Zn2Hg2SSe2Te (Amm2)

Zn2Hg2SSe2Te was modelled from Cd4SSe2Te (Amm2; itself made from CdSe by substitution) by replacing 50% of the Cd by Zn in an ordered pattern, then replacing Cd by Hg.

Method
HSE06: hybrid DFT (VASP), gave the structure
r2SCAN: meta-GGA DFT (VASP), relaxed for itself
MACE-MPA-0: machine-learned potential, relaxed for itself

Computing times, on virtual CPUs of a shared Intel Xeon server
Method | k-points | One run
HSE06 (VASP) | 3×2×2 | 4.2 min on 2 CPUs
r2SCAN (VASP) | 6×4×4 | 6.8 min on 2 CPUs
MS2 (VASP) | 6×4×4 | 6 min on 2 CPUs
v2-sregTM (VASP) | 6×4×4 | 3.1 min on 2 CPUs
B1WC (VASP) | 4×2×2 | 86 s on 8 CPUs
MACE-MPA-0 | n/a | under 1 s on 1 CPU
One run is the wall time to compute the 8-atom cell from scratch, at fixed geometry with those k-points, plus any analysis of its bands, orbitals and charges, which differs between methods. Semilocal runs correct the energies, forces and stresses of HSE06 (VASP) for a coarse k-mesh, and a single run's time leaves them out.

Spin-orbit coupling is left out of the properties listed below, though the crystal holds Hg and Te. The formation energy's elemental references include the S8 molecule. Optical values are for the mean permittivity over polarisations, from direct transitions, broadened by 0.1 eV or more, and lack excitons, local fields and phonons. They have a k-mesh of their own (10×6×6), which can leave them a few per cent off. For HSE06 they come from its own bands, often on a coarser mesh. The onset of absorption is not the band gap. In tests on known crystals, it was typically 23% too low in PBEsol and 8% too low in r2SCAN, but 9% too high with the hybrid HSE06. In tests on transparent crystals, the index at 589 nm was typically 11% too high in PBEsol and 6% too high in r2SCAN, and 3 or 4% off with the hybrid HSE06. The HSE06 k-mesh is coarse, which can put its gap about 0.1 eV off. A review of the runs doubts the band gap, onset of strong absorption (10 per μm), reflectance at 589 nm and refractive index at 589 nm from B1WC (VASP), as the run may have ended in a false, metastable or unconverged electronic or spin state.

Structure
Orthorhombic, Amm2 (No. 38), with a = 4.209 Å, b = 8.416 Å, c = 12.080 Å
S 2b (1/2, 0, 0.8878)
Se 4d (0, 0.248, 0.1131)
Zn 2a (0, 0, 0.9913), 2a (0, 0, 0.5114)
Hg 4e (1/2, 0.263, 0.2489)
Te 2b (1/2, 0, 0.3855)

Hg has 1 S at 2.61, 2 Se at 2.67 and 1 Te at 2.76 Å.

Stability
At 0 K, MACE-MPA-0 finds no imaginary vibration in a supercell of 16 atoms.

Properties
Band gap (eV): HSE06 gives 0.68, r2SCAN gives 0.12
Formation energy (eV/atom): HSE06 gives −0.505, r2SCAN gives −0.464, MACE-MPA-0 gives −0.387
Volume per atom (Å³): HSE06 gives 26.75, r2SCAN gives 26.55, MACE-MPA-0 gives 27.76
Onset of strong absorption (10 per μm), in eV: HSE06 gives 2.61, r2SCAN gives 2.06
Reflectance at 589 nm (%): HSE06 gives 23.3, r2SCAN gives 29.9
Refractive index at 589 nm: HSE06 gives 2.85, r2SCAN gives 3.32

In HSE06 the gap is direct; the valence edge is mainly Te p and Se p.